Relaxed structures: Ca2LaAlN

In Ca2LaAlN, one Al atom in 6 was replaced by Fe or Zn. All runs used one cell of 30 atoms, in which the atoms and the lattice relaxed.

Ca2LaAlN (P2/m), relaxed in r2SCAN:
{"group": "P2/m", "cell": {"a": 4.931, "b": 4.94, "c": 5.032, "beta": 90.01}, "sites": [["Al", "1e", 0.5, 0.5, 0], ["Ca", "1f", 0, 0.5, 0.5], ["Ca", "1g", 0.5, 0, 0.5], ["La", "1a", 0, 0, 0], ["N", "1c", 0, 0, 0.5]]}

Ca2LaAlN (P2/m), relaxed in PBEsol:
{"group": "P2/m", "cell": {"a": 4.849, "b": 4.857, "c": 5.018, "beta": 90.01}, "sites": [["Al", "1e", 0.5, 0.5, 0], ["Ca", "1f", 0, 0.5, 0.5], ["Ca", "1g", 0.5, 0, 0.5], ["La", "1a", 0, 0, 0], ["N", "1c", 0, 0, 0.5]]}

Ca2LaAlN (P2/m), relaxed in r2SCAN+rVV10:
{"group": "P2/m", "cell": {"a": 4.91, "b": 4.919, "c": 5.025, "beta": 90.01}, "sites": [["Al", "1e", 0.5, 0.5, 0], ["Ca", "1f", 0, 0.5, 0.5], ["Ca", "1g", 0.5, 0, 0.5], ["La", "1a", 0, 0, 0], ["N", "1c", 0, 0, 0.5]]}

Ca2LaAlN (P2/m), relaxed in HSE06:
{"group": "P2/m", "cell": {"a": 4.968, "b": 4.978, "c": 4.991, "beta": 90.02}, "sites": [["Al", "1e", 0.5, 0.5, 0], ["Ca", "1f", 0, 0.5, 0.5], ["Ca", "1g", 0.5, 0, 0.5], ["La", "1a", 0, 0, 0], ["N", "1c", 0, 0, 0.5]]}

Fe substituting for Al in Ca2LaAlN (P2/m), 1 in 6, spin-polarized, relaxed in r2SCAN:
{"group": "C2/m", "cell": {"a": 14.075, "b": 9.853, "c": 11.238, "beta": 109.72}, "sites": [["Al", "2a", 0, 0, 0], ["Al", "4i", 0.1654, 0, 0.6661], ["Al", "4i", 0.1663, 0.5, 0.6701], ["Ca", "4f", 0.25, 0.25, 0.5], ["Ca", "4i", 0.0831, 0.5, 0.3385], ["Ca", "4i", 0.0854, 0, 0.3331], ["Ca", "4i", 0.2469, 0, 0.0035], ["Ca", "8j", 0.0846, 0.2476, 0.8305], ["Fe", "2b", 0, 0.5, 0], ["La", "4h", 0, 0.2484, 0.5], ["La", "8j", 0.1661, 0.2541, 0.1674], ["N", "4e", 0.25, 0.25, 0], ["N", "8j", 0.084, 0.2503, 0.3326]]}

Fe substituting for Al in Ca2LaAlN (P2/m), 1 in 6, spin-polarized, relaxed in PBEsol (doubtful: this method may have relaxed the cell to another structure than the given one):
{"group": "C2/m", "cell": {"a": 13.914, "b": 9.587, "c": 11.17, "beta": 110.95}, "sites": [["Al", "2a", 0, 0, 0], ["Al", "4i", 0.1679, 0.5, 0.6659], ["Al", "4i", 0.1712, 0, 0.6652], ["Ca", "4f", 0.25, 0.25, 0.5], ["Ca", "4i", 0.076, 0.5, 0.3431], ["Ca", "4i", 0.0895, 0, 0.3234], ["Ca", "4i", 0.2444, 0, 0.0184], ["Ca", "8j", 0.0929, 0.2457, 0.8233], ["Fe", "2b", 0, 0.5, 0], ["La", "4h", 0, 0.2398, 0.5], ["La", "8j", 0.1467, 0.2799, 0.1489], ["N", "4e", 0.25, 0.25, 0], ["N", "8j", 0.0808, 0.2499, 0.333]]}

Fe substituting for Al in Ca2LaAlN (P2/m), 1 in 6, spin-polarized, relaxed in r2SCAN+rVV10:
{"group": "C2/m", "cell": {"a": 14.036, "b": 9.807, "c": 11.214, "beta": 109.87}, "sites": [["Al", "2a", 0, 0, 0], ["Al", "4i", 0.1654, 0, 0.6657], ["Al", "4i", 0.1667, 0.5, 0.6702], ["Ca", "4f", 0.25, 0.25, 0.5], ["Ca", "4i", 0.0827, 0.5, 0.3386], ["Ca", "4i", 0.0856, 0, 0.3326], ["Ca", "4i", 0.2468, 0, 0.0044], ["Ca", "8j", 0.085, 0.2474, 0.8301], ["Fe", "2b", 0, 0.5, 0], ["La", "4h", 0, 0.2482, 0.5], ["La", "8j", 0.1651, 0.2556, 0.1665], ["N", "4e", 0.25, 0.25, 0], ["N", "8j", 0.0838, 0.2502, 0.3327]]}

Zn substituting for Al in Ca2LaAlN (P2/m), 1 in 6, relaxed in r2SCAN:
{"group": "C2/m", "cell": {"a": 14.092, "b": 9.866, "c": 11.199, "beta": 109.39}, "sites": [["Al", "2a", 0, 0, 0], ["Al", "4i", 0.1637, 0.5, 0.6687], ["Al", "4i", 0.1671, 0, 0.6677], ["Ca", "4f", 0.25, 0.25, 0.5], ["Ca", "4i", 0.0835, 0, 0.3339], ["Ca", "4i", 0.0851, 0.5, 0.3364], ["Ca", "4i", 0.2486, 0, 0.9978], ["Ca", "8j", 0.0826, 0.247, 0.833], ["La", "4h", 0, 0.2491, 0.5], ["La", "8j", 0.1704, 0.2453, 0.1701], ["N", "4e", 0.25, 0.25, 0], ["N", "8j", 0.0839, 0.2509, 0.3318], ["Zn", "2b", 0, 0.5, 0]]}

Zn substituting for Al in Ca2LaAlN (P2/m), 1 in 6, relaxed in PBEsol:
{"group": "C2/m", "cell": {"a": 13.949, "b": 9.717, "c": 11.125, "beta": 109.96}, "sites": [["Al", "2a", 0, 0, 0], ["Al", "4i", 0.1645, 0.5, 0.6685], ["Al", "4i", 0.1672, 0, 0.6673], ["Ca", "4f", 0.25, 0.25, 0.5], ["Ca", "4i", 0.0834, 0, 0.3336], ["Ca", "4i", 0.0846, 0.5, 0.3363], ["Ca", "4i", 0.2487, 0, 0.9982], ["Ca", "8j", 0.0832, 0.2476, 0.8327], ["La", "4h", 0, 0.2483, 0.5], ["La", "8j", 0.1691, 0.2461, 0.169], ["N", "4e", 0.25, 0.25, 0], ["N", "8j", 0.0837, 0.2509, 0.3319], ["Zn", "2b", 0, 0.5, 0]]}

Zn substituting for Al in Ca2LaAlN (P2/m), 1 in 6, relaxed in r2SCAN+rVV10:
{"group": "C2/m", "cell": {"a": 14.049, "b": 9.825, "c": 11.173, "beta": 109.52}, "sites": [["Al", "2a", 0, 0, 0], ["Al", "4i", 0.1638, 0.5, 0.6687], ["Al", "4i", 0.1672, 0, 0.6676], ["Ca", "4f", 0.25, 0.25, 0.5], ["Ca", "4i", 0.0835, 0, 0.3338], ["Ca", "4i", 0.085, 0.5, 0.3362], ["Ca", "4i", 0.2487, 0, 0.9978], ["Ca", "8j", 0.0827, 0.2471, 0.833], ["La", "4h", 0, 0.2488, 0.5], ["La", "8j", 0.1701, 0.2454, 0.1699], ["N", "4e", 0.25, 0.25, 0], ["N", "8j", 0.0838, 0.2509, 0.3318], ["Zn", "2b", 0, 0.5, 0]]}

Zn substituting for Al in Ca2LaAlN (P2/m), 1 in 6, relaxed in HSE06:
{"group": "C2/m", "cell": {"a": 14.106, "b": 9.913, "c": 11.173, "beta": 108.77}, "sites": [["Al", "2a", 0, 0, 0], ["Al", "4i", 0.1624, 0.5, 0.6681], ["Al", "4i", 0.1658, 0, 0.6695], ["Ca", "4f", 0.25, 0.25, 0.5], ["Ca", "4i", 0.0837, 0, 0.3359], ["Ca", "4i", 0.0864, 0.5, 0.3362], ["Ca", "4i", 0.2489, 0, 0.997], ["Ca", "8j", 0.0813, 0.247, 0.8333], ["La", "4h", 0, 0.2521, 0.5], ["La", "8j", 0.1734, 0.2429, 0.1725], ["N", "4e", 0.25, 0.25, 0], ["N", "8j", 0.0844, 0.2508, 0.3316], ["Zn", "2b", 0, 0.5, 0]]}
